Relaxed structures: IrCo3GeSi3

In IrCo3GeSi3 at 7.5 GPa, every Ir atom was replaced by Ni, Ru or Pt. Each began in the structure of IrCo3GeSi3, and the atoms and the lattice relaxed at 7.5 GPa within its symmetry.

NiCo3GeSi3 (R3), at 7.5 GPa, relaxed in PBEsol (VASP):
{"group": "R3", "cell": {"a": 6.206, "c": 7.676}, "sites": [["Co", "9b", 0.0235, 0.759, 0.6152], ["Ge", "3a", 0, 0, 0.8425], ["Ni", "3a", 0, 0, 0.1506], ["Si", "9b", 0.1051, 0.3982, 0.0538]]}

RuCo3GeSi3 (R3), at 7.5 GPa, spin-polarized, relaxed in PBEsol (VASP):
{"group": "R3", "cell": {"a": 6.285, "c": 7.859}, "sites": [["Co", "9b", 0.0224, 0.7677, 0.617], ["Ge", "3a", 0, 0, 0.8376], ["Ru", "3a", 0, 0, 0.1431], ["Si", "9b", 0.1108, 0.4044, 0.0561]]}

PtCo3GeSi3 (R3), at 7.5 GPa, relaxed in PBEsol (VASP):
{"group": "R3", "cell": {"a": 6.323, "c": 7.924}, "sites": [["Co", "9b", 0.0297, 0.7636, 0.6125], ["Ge", "3a", 0, 0, 0.8303], ["Pt", "3a", 0, 0, 0.1488], ["Si", "9b", 0.1017, 0.4057, 0.0611]]}
